Crystal record: Ga2AlBSb4 (R3m)

Ga2AlBSb4 was derived from Ga2AlBN4 (R3m; itself made from BN by substitution) by replacing N by Sb.

We optimised the atoms and lattice with plane-wave PBEsol in VASP, keeping the symmetry. For comparison we relaxed it with the machine-learned potential PET-OMat-S.

Computing times, on virtual CPUs of a shared server
Method | k-points | One run
PBEsol (VASP) | 11×11×11 | 3.2 min on 4 CPUs
PET-OMat-S | n/a | under 1 s on 1 CPU
One run is the wall time to compute the 8-atom cell from scratch, at fixed geometry with those k-points, plus any analysis of its bands, orbitals and charges, which differs between methods.

The density of states is a broadened average over interpolated bands, and can be 20% or more from the value at the Fermi level itself.

The crystal is trigonal, R3m (No. 160, hexagonal axes), with a = 4.176 Å, c = 41.360 Å. Its sites are B 3a (0, 0, 0.2490); Sb 3a (0, 0, 0.6855), 3a (0, 0, 0.4406), 3a (0, 0, 0.1939), 3a (0, 0, 0.9317); Al 3a (0, 0, 0.7498); Ga 3a (0, 0, 0.9955), 3a (0, 0, 0.5041).

At 0 K, PET-OMat-S finds no imaginary vibration in a supercell of 32 atoms. In PBEsol it is unstable against its elements.

Property | Method and value
Formation energy (eV/atom) | PBEsol gives 0.129, PET-OMat-S gives 0.109
Volume per atom (Å³) | PBEsol gives 26.03, PET-OMat-S gives 27.09
Bulk modulus (GPa) | PET-OMat-S gives 53
Density of states at E_F (states/eV per atom) | PBEsol gives 0.04

It has no band gap in PBEsol.